Relaxed structures: Hg4GaVO8

Shear strain was applied to Hg4GaVO8 between [001] and [010]. The strain is the decrease of the right angle between them, in hundredths of a radian. Indices refer to the conventional cell of the ordered crystal (F222). Only the atoms relaxed in the strained cells.

Hg4GaVO8 (F222), +1.8% shear strain between [001] and [010], relaxed in PBE+D3(BJ) (VASP):
{"group": "C2", "cell": {"a": 10.672, "b": 6.747, "c": 7.875, "beta": 131.62}, "sites": [["Ga", "2b", 0, 0.2502, 0.5], ["Hg", "4c", 0.1594, 0.5017, 0.0009], ["Hg", "4c", 0.1871, 0.7465, 0.5004], ["O", "4c", 0.0163, 0.8582, 0.8335], ["O", "4c", 0.0279, 0.4107, 0.3332], ["O", "4c", 0.1805, 0.1416, 0.1611], ["O", "4c", 0.1921, 0.0909, 0.663], ["V", "2a", 0, 0.0003, 0]]}

Hg4GaVO8 (F222), +3.6% shear strain between [001] and [010], relaxed in PBE+D3(BJ) (VASP):
{"group": "C2", "cell": {"a": 10.673, "b": 6.747, "c": 7.804, "beta": 131.05}, "sites": [["Ga", "2b", 0, 0.2503, 0.5], ["Hg", "4c", 0.1598, 0.5033, 0.0018], ["Hg", "4c", 0.187, 0.7431, 0.5007], ["O", "4c", 0.0148, 0.8582, 0.8308], ["O", "4c", 0.0272, 0.4116, 0.3312], ["O", "4c", 0.1794, 0.1416, 0.1584], ["O", "4c", 0.1908, 0.0917, 0.6612], ["V", "2a", 0, 0.0006, 0]]}

Hg4GaVO8 (F222), +5.4% shear strain between [001] and [010], relaxed in PBE+D3(BJ) (VASP):
{"group": "C2", "cell": {"a": 10.676, "b": 6.747, "c": 7.733, "beta": 130.48}, "sites": [["Ga", "2b", 0, 0.2505, 0.5], ["Hg", "4c", 0.1603, 0.5049, 0.0028], ["Hg", "4c", 0.1866, 0.7397, 0.501], ["O", "4c", 0.0134, 0.8582, 0.8282], ["O", "4c", 0.0264, 0.4125, 0.3291], ["O", "4c", 0.1783, 0.1414, 0.1559], ["O", "4c", 0.1896, 0.0925, 0.6594], ["V", "2a", 0, 0.0009, 0]]}
